Crystal record: SrTl2AsP (P1)

SrTl2AsP was modelled from SrAl2As2 (R-3m) by replacing Al by Tl, then replacing 50% of the As by P in an ordered pattern.

We optimised the atoms and lattice with plane-wave r2SCAN in VASP. For comparison we relaxed it with PBEsol (Quantum ESPRESSO) and the machine-learned potential PET-OMAD-S.

Computing times, on virtual CPUs of a shared AMD EPYC server
Method | k-points | One run
r2SCAN (VASP) | 5×5×4 | not given
r2SCAN (GPAW) | 5×5×4 | 20 min on 8 CPUs
PBEsol (Quantum ESPRESSO) | 5×5×4 | not given
PET-OMAD-S | n/a | under 1 s on 1 CPU
One run is the wall time to compute the 15-atom cell from scratch, at fixed geometry with those k-points, plus any analysis of its bands, orbitals and charges, which differs between methods.

The formation energy's elemental references include orthorhombic P.

The crystal is triclinic (P1). Its primitive cell in extended XYZ format, in Å:
15
Lattice="0.0004 7.4539 0.0012 -6.4539 3.7266 0.0008 -2.1516 1.2436 9.0677" pbc="T T T"
Tl -4.363 9.905 3.118
Tl -6.449 6.272 3.116
Tl -2.098 6.186 3.113
Tl -2.146 6.272 5.971
Tl -4.362 9.906 5.976
Tl -6.399 6.186 5.973
As -2.156 3.72 7.134
As -4.3 4.969 1.927
As -2.15 1.251 1.928
P -4.299 7.454 7.162
P -6.452 3.736 7.163
P -6.459 8.689 1.902
Sr -2.151 8.656 9.052
Sr -4.303 4.991 9.044
Sr -6.454 8.718 9.045

Sr has 3 As at 3.14 to 3.17 and 3 P at 3.10 to 3.14 Å.

Property | r2SCAN | PBEsol | PET-OMAD-S
Formation energy (eV/atom) | −0.500 | −0.383 | −0.388
Volume per atom (Å³) | 29.08 | 28.21 | 28.28
Bulk modulus (GPa) | n/a | n/a | 42

It has no band gap in r2SCAN.

At 0 K, PET-OMAD-S finds no imaginary vibration in a supercell of 60 atoms.